Relaxed structures: Pt5CdP

One point defect at a time was put into Pt5CdP: Cd-on-P antisite; P-on-Pt antisite (11-fold site). The perfect cell has 28 atoms. Its lattice was held, and the atoms relaxed.

A neutral Cd-on-P antisite in Pt5CdP (P4/mmm), 28-atom cell, relaxed in r2SCAN (our DFT code):
{"group": "I4/mmm", "cell": {"a": 7.871, "c": 14.198}, "sites": [["Cd", "2b", 0, 0, 0.5], ["Cd", "8f", 0.25, 0.25, 0.25], ["P", "2a", 0, 0, 0], ["P", "4c", 0, 0.5, 0], ["Pt", "4d", 0, 0.5, 0.25], ["Pt", "4e", 0, 0, 0.2532], ["Pt", "16n", 0, 0.2457, 0.1004], ["Pt", "16n", 0, 0.2645, 0.392]]}

A neutral Cd-on-P antisite in Pt5CdP (P4/mmm), 28-atom cell, relaxed in PBEsol (VASP):
{"group": "I4/mmm", "cell": {"a": 7.844, "c": 14.08}, "sites": [["Cd", "2b", 0, 0, 0.5], ["Cd", "8f", 0.25, 0.25, 0.25], ["P", "2a", 0, 0, 0], ["P", "4c", 0, 0.5, 0], ["Pt", "4d", 0, 0.5, 0.25], ["Pt", "4e", 0, 0, 0.2526], ["Pt", "16n", 0, 0.2461, 0.1006], ["Pt", "16n", 0, 0.2642, 0.3917]]}

A neutral P-on-Pt antisite (11-fold site) in Pt5CdP (P4/mmm), 28-atom cell, relaxed in r2SCAN (our DFT code):
28
Lattice="7.8705 0 0 0 -7.8705 0 -3.9353 -3.9353 -7.0991" pbc="T T T"
Pt 3.935 -11.631 -7.074
Pt 3.935 -8.046 -7.074
Pt 0 -7.75 -7.054
Pt 0 -4.055 -7.054
Cd -2.057 -5.903 -7.035
Cd 2.057 -5.903 -7.035
P 3.935 -9.838 -5.517
Pt -2.061 -7.975 -4.954
Pt 2.061 -7.975 -4.954
Pt 3.935 -5.903 -4.951
Pt -2.061 -3.83 -4.954
Pt 2.061 -3.83 -4.954
Pt 0 -9.838 -4.931
Pt 0 -5.903 -4.933
P 0 -7.87 -3.552
P 0 -3.935 -3.552
P 3.935 -7.825 -3.444
P 3.935 -3.98 -3.444
Pt 1.947 -7.907 -2.114
Pt 5.924 -7.907 -2.114
Pt 0 -5.903 -2.144
Pt 3.935 -5.903 -2.139
Pt 1.947 -3.899 -2.114
Pt 5.924 -3.899 -2.114
Pt 0 -1.968 -2.06
Pt 3.935 -1.968 -2.131
Cd 2.171 -5.903 -0.095
Cd 5.699 -5.903 -0.095

A neutral P-on-Pt antisite (11-fold site) in Pt5CdP (P4/mmm), 28-atom cell, relaxed in PBEsol (VASP):
28
Lattice="7.8441 0 0 0 -7.8441 0 -3.9221 -3.9221 -7.0401" pbc="T T T"
Pt 3.922 -11.606 -7.005
Pt 3.922 -8.004 -7.005
Pt 0 -7.737 -7.002
Cd -2.04 -5.883 -6.987
Cd 2.04 -5.883 -6.987
Pt 0 -4.029 -7.002
P 3.922 -9.805 -5.409
Pt 0 -9.805 -4.905
Pt -2.043 -7.936 -4.918
Pt 2.043 -7.936 -4.918
Pt 0 -5.883 -4.9
Pt 3.922 -5.883 -4.921
Pt -2.043 -3.83 -4.918
Pt 2.043 -3.83 -4.918
P 0 -7.846 -3.523
P 0 -3.921 -3.523
P 3.922 -7.805 -3.429
P 3.922 -3.961 -3.429
Pt 1.942 -7.878 -2.093
Pt 5.902 -7.878 -2.093
Pt 0 -5.883 -2.116
Pt 3.922 -5.883 -2.117
Pt 1.942 -3.888 -2.093
Pt 5.902 -3.888 -2.093
Pt 0 -1.961 -2.051
Pt 3.922 -1.961 -2.115
Cd 2.139 -5.883 -0.086
Cd 5.705 -5.883 -0.086
